Relaxed structures: Sr2CrReO6

In Sr2CrReO6, every Sr atom was replaced by Ba or Pb. Each began in the structure of Sr2CrReO6, and the atoms and the lattice relaxed within its symmetry.

Ba2CrReO6 (Fm-3m), spin-polarized, relaxed in PBEsol (VASP) (doubtful):
{"group": "Fm-3m", "cell": {"a": 7.909}, "sites": [["Ba", "8c", 0.25, 0.25, 0.25], ["Cr", "4b", 0, 0, 0.5], ["O", "24e", 0, 0, 0.25], ["Re", "4a", 0, 0, 0]]}

Ba2CrReO6 (Fm-3m), held on the lattice of Sr2CrReO6, spin-polarized, relaxed in PBEsol (VASP) (doubtful):
{"group": "Fm-3m", "cell": {"a": 7.766}, "sites": [["Ba", "8c", 0.25, 0.25, 0.25], ["Cr", "4b", 0, 0, 0.5], ["O", "24e", 0, 0, 0.2515], ["Re", "4a", 0, 0, 0]]}
